Cr5Ru3 (P4/mmm)

This crystal was modelled from Ti5Ru3 (P4/mmm) by replacing Ti by Cr.

The geometry is from r2SCAN (500 eV cutoff) under symmetry constraints. Values from the hybrid HSE06, PBEsol and the machine-learned potential MACE-MPA-0 follow a separate relaxation.

Computing times, on virtual CPUs of a shared AMD EPYC server
Method | k-points | One run
r2SCAN | 13×13×3 | 50 s on 1 CPU
PBEsol | 13×13×3 | 32 s on 1 CPU
r2SCAN (second run) | 13×13×3 | 30 s on 1 CPU
HSE06 | 11×11×3 | 40 s on 6 CPUs
MACE-MPA-0 | n/a | under 1 s on 1 CPU
One run is the wall time to compute the 8-atom cell from scratch, at fixed geometry with those k-points, plus any analysis of its bands, orbitals and charges, which differs between methods.

The properties listed below are for a state with no moment on Cr. HSE06 tends to make a metal's bands too wide and its moments too large, so a GGA is often nearer to measurement. The density of states is a broadened average over interpolated bands, and can be 20% or more from the value at the Fermi level itself.

The crystal is tetragonal (P4/mmm). Its primitive cell in extended XYZ format, in Å:
8
Lattice="2.87 0 0 0 2.87 0 0 0 11.9447" pbc="T T T"
Cr 0 0 0
Cr 0 0 3.147
Cr 0 0 8.798
Cr 1.435 1.435 4.371
Cr 1.435 1.435 7.574
Ru 0 0 5.972
Ru 1.435 1.435 1.532
Ru 1.435 1.435 10.413

Property | r2SCAN | HSE06 | PBEsol | MACE-MPA-0
Formation energy (eV/atom) | 0.285 | 0.769 | 0.143 | 0.119
Volume per atom (Å³) | 12.30 | 12.14 | 12.12 | 12.68
Density of states at E_F (states/eV per atom) | 1.25 | 0.66 | 1.36 | n/a
Highest phonon at Γ (cm⁻¹) | 336 | 384 | n/a | 232

It has no band gap in r2SCAN, and the states at the Fermi level are mainly Cr d and Ru d. It has none in HSE06 either.

At 0 K, r2SCAN finds it unstable, with imaginary vibration at the zone centre (down to 94i cm⁻¹). In r2SCAN it is unstable against its elements.